Relaxed structures: PbTiO3

In PbTiO3, every Pb atom was replaced by Ca, Ge or Ba. Each began in the structure of PbTiO3, and the atoms and the lattice relaxed within its symmetry.

PbTiO3 (Pm-3m), unstable to distortion according to a learned potential, relaxed in revPBE (ABINIT):
{"group": "Pm-3m", "cell": {"a": 3.989}, "sites": [["O", "3c", 0, 0.5, 0.5], ["Pb", "1a", 0, 0, 0], ["Ti", "1b", 0.5, 0.5, 0.5]]}

PbTiO3 (Pm-3m), unstable to distortion according to a learned potential, relaxed in vdW-DF-cx (SIESTA):
{"group": "Pm-3m", "cell": {"a": 3.939}, "sites": [["O", "3c", 0, 0.5, 0.5], ["Pb", "1a", 0, 0, 0], ["Ti", "1b", 0.5, 0.5, 0.5]]}

CaTiO3 (Pm-3m), unstable to distortion according to a learned potential, relaxed in revPBE (ABINIT):
{"group": "Pm-3m", "cell": {"a": 3.904}, "sites": [["Ca", "1a", 0, 0, 0], ["O", "3c", 0, 0.5, 0.5], ["Ti", "1b", 0.5, 0.5, 0.5]]}

GeTiO3 (Pm-3m), unstable to distortion according to a learned potential, relaxed in PBEsol (VASP):
{"group": "Pm-3m", "cell": {"a": 3.84}, "sites": [["Ge", "1a", 0, 0, 0], ["O", "3c", 0, 0.5, 0.5], ["Ti", "1b", 0.5, 0.5, 0.5]]}

GeTiO3 (Pm-3m), unstable to distortion according to a learned potential, relaxed in revPBE (ABINIT):
{"group": "Pm-3m", "cell": {"a": 3.9}, "sites": [["Ge", "1a", 0, 0, 0], ["O", "3c", 0, 0.5, 0.5], ["Ti", "1b", 0.5, 0.5, 0.5]]}

GeTiO3 (Pm-3m), unstable to distortion according to a learned potential, relaxed in vdW-DF-cx (SIESTA):
{"group": "Pm-3m", "cell": {"a": 3.858}, "sites": [["Ge", "1a", 0, 0, 0], ["O", "3c", 0, 0.5, 0.5], ["Ti", "1b", 0.5, 0.5, 0.5]]}

BaTiO3 (Pm-3m), unstable to distortion according to a learned potential, relaxed in revPBE (ABINIT):
{"group": "Pm-3m", "cell": {"a": 4.041}, "sites": [["Ba", "1a", 0, 0, 0], ["O", "3c", 0, 0.5, 0.5], ["Ti", "1b", 0.5, 0.5, 0.5]]}

BaTiO3 (Pm-3m), unstable to distortion according to a learned potential, relaxed in r2SCAN (GPAW):
{"group": "Pm-3m", "cell": {"a": 4.007}, "sites": [["Ba", "1a", 0, 0, 0], ["O", "3c", 0, 0.5, 0.5], ["Ti", "1b", 0.5, 0.5, 0.5]]}

BaTiO3 (Pm-3m), unstable to distortion according to a learned potential, relaxed in vdW-DF-cx (SIESTA):
{"group": "Pm-3m", "cell": {"a": 3.99}, "sites": [["Ba", "1a", 0, 0, 0], ["O", "3c", 0, 0.5, 0.5], ["Ti", "1b", 0.5, 0.5, 0.5]]}

CaTiO3 (Pm-3m), held on the lattice of PbTiO3, relaxed in revPBE (ABINIT):
{"group": "Pm-3m", "cell": {"a": 3.989}, "sites": [["Ca", "1a", 0, 0, 0], ["O", "3c", 0, 0.5, 0.5], ["Ti", "1b", 0.5, 0.5, 0.5]]}

CaTiO3 (Pm-3m), held on the lattice of PbTiO3, relaxed in vdW-DF-cx (SIESTA):
{"group": "Pm-3m", "cell": {"a": 3.939}, "sites": [["Ca", "1a", 0, 0, 0], ["O", "3c", 0, 0.5, 0.5], ["Ti", "1b", 0.5, 0.5, 0.5]]}
